Relaxed structures: VCo2Ga3

In VCo2Ga3, one Ga atom in 12 (13-fold site) was replaced by Si or Hg. All runs used one cell of 24 atoms, in which the atoms and the lattice relaxed.

VCo2Ga3 (P4/mmm), relaxed in r2SCAN:
{"group": "P4/mmm", "cell": {"a": 2.787, "c": 9.487}, "sites": [["Co", "2g", 0, 0, 0.3463], ["Ga", "1d", 0.5, 0.5, 0.5], ["Ga", "2h", 0.5, 0.5, 0.1906], ["V", "1a", 0, 0, 0]]}

VCo2Ga3 (P4/mmm), relaxed in HSE06:
{"group": "P4/mmm", "cell": {"a": 2.781, "c": 9.484}, "sites": [["Co", "2g", 0, 0, 0.3472], ["Ga", "1d", 0.5, 0.5, 0.5], ["Ga", "2h", 0.5, 0.5, 0.1911], ["V", "1a", 0, 0, 0]]}

VCo2Ga3 (P4/mmm), relaxed in HSEsol:
{"group": "P4/mmm", "cell": {"a": 2.755, "c": 9.387}, "sites": [["Co", "2g", 0, 0, 0.3471], ["Ga", "1d", 0.5, 0.5, 0.5], ["Ga", "2h", 0.5, 0.5, 0.191], ["V", "1a", 0, 0, 0]]}

Si substituting for Ga (13-fold site) in VCo2Ga3 (P4/mmm), 1 in 12, spin-polarized, relaxed in r2SCAN:
{"group": "I4mm", "cell": {"a": 5.623, "c": 18.642}, "sites": [["Co", "8c", 0.2451, 0.2451, 0.4198], ["Co", "8c", 0.2497, 0.2497, 0.5772], ["Ga", "2a", 0, 0, 0.153], ["Ga", "2a", 0, 0, 0.5012], ["Ga", "2a", 0, 0, 0.6562], ["Ga", "2a", 0, 0, 0.8454], ["Ga", "2a", 0, 0, 0.9989], ["Ga", "4b", 0, 0.5, 0.1546], ["Ga", "4b", 0, 0.5, 0.3456], ["Ga", "4b", 0, 0.5, 0.4996], ["Si", "2a", 0, 0, 0.3499], ["V", "8c", 0.2434, 0.2434, 0.252]]}

Si substituting for Ga (13-fold site) in VCo2Ga3 (P4/mmm), 1 in 12, spin-polarized, relaxed in PBEsol:
{"group": "I4mm", "cell": {"a": 5.555, "c": 18.797}, "sites": [["Co", "8c", 0.2452, 0.2452, 0.4199], ["Co", "8c", 0.2499, 0.2499, 0.0769], ["Ga", "2a", 0, 0, 0.1545], ["Ga", "2a", 0, 0, 0.501], ["Ga", "2a", 0, 0, 0.6573], ["Ga", "2a", 0, 0, 0.8444], ["Ga", "2a", 0, 0, 0.9986], ["Ga", "4b", 0, 0.5, 0.156], ["Ga", "4b", 0, 0.5, 0.3445], ["Ga", "4b", 0, 0.5, 0.4993], ["Si", "2a", 0, 0, 0.3481], ["V", "8c", 0.2441, 0.2441, 0.2523]]}

Hg substituting for Ga (13-fold site) in VCo2Ga3 (P4/mmm), 1 in 12, relaxed in r2SCAN:
{"group": "I4mm", "cell": {"a": 5.594, "c": 19.257}, "sites": [["Co", "8c", 0.2459, 0.2459, 0.9279], ["Co", "8c", 0.2489, 0.2489, 0.0779], ["Ga", "2a", 0, 0, 0.0024], ["Ga", "2a", 0, 0, 0.1556], ["Ga", "2a", 0, 0, 0.5006], ["Ga", "2a", 0, 0, 0.6501], ["Ga", "2a", 0, 0, 0.847], ["Ga", "4b", 0, 0.5, 0.0018], ["Ga", "4b", 0, 0.5, 0.1532], ["Ga", "4b", 0, 0.5, 0.3466], ["Hg", "2a", 0, 0, 0.338], ["V", "8c", 0.2382, 0.2382, 0.745]]}

Hg substituting for Ga (13-fold site) in VCo2Ga3 (P4/mmm), 1 in 12, relaxed in PBEsol:
{"group": "I4mm", "cell": {"a": 5.59, "c": 19.111}, "sites": [["Co", "8c", 0.2464, 0.2464, 0.9272], ["Co", "8c", 0.2483, 0.2483, 0.0782], ["Ga", "2a", 0, 0, 0.0022], ["Ga", "2a", 0, 0, 0.1568], ["Ga", "2a", 0, 0, 0.5007], ["Ga", "2a", 0, 0, 0.6499], ["Ga", "2a", 0, 0, 0.8471], ["Ga", "4b", 0, 0.5, 0.0018], ["Ga", "4b", 0, 0.5, 0.1539], ["Ga", "4b", 0, 0.5, 0.346], ["Hg", "2a", 0, 0, 0.3371], ["V", "8c", 0.2362, 0.2362, 0.7453]]}

Hg substituting for Ga (13-fold site) in VCo2Ga3 (P4/mmm), 1 in 12, relaxed in HSE06:
{"group": "I4mm", "cell": {"a": 5.578, "c": 19.288}, "sites": [["Co", "8c", 0.2459, 0.2459, 0.9288], ["Co", "8c", 0.2493, 0.2493, 0.0778], ["Ga", "2a", 0, 0, 0.0025], ["Ga", "2a", 0, 0, 0.155], ["Ga", "2a", 0, 0, 0.5001], ["Ga", "2a", 0, 0, 0.6497], ["Ga", "2a", 0, 0, 0.8475], ["Ga", "4b", 0, 0.5, 0.0018], ["Ga", "4b", 0, 0.5, 0.1527], ["Ga", "4b", 0, 0.5, 0.3472], ["Hg", "2a", 0, 0, 0.3378], ["V", "8c", 0.2379, 0.2379, 0.7443]]}

Hg substituting for Ga (13-fold site) in VCo2Ga3 (P4/mmm), 1 in 12, relaxed in HSEsol:
{"group": "I4mm", "cell": {"a": 5.526, "c": 19.097}, "sites": [["Co", "8c", 0.2461, 0.2461, 0.9287], ["Co", "8c", 0.2492, 0.2492, 0.0778], ["Ga", "2a", 0, 0, 0.0025], ["Ga", "2a", 0, 0, 0.1551], ["Ga", "2a", 0, 0, 0.5002], ["Ga", "2a", 0, 0, 0.6497], ["Ga", "2a", 0, 0, 0.8476], ["Ga", "4b", 0, 0.5, 0.0018], ["Ga", "4b", 0, 0.5, 0.1528], ["Ga", "4b", 0, 0.5, 0.3471], ["Hg", "2a", 0, 0, 0.3379], ["V", "8c", 0.238, 0.238, 0.7444]]}
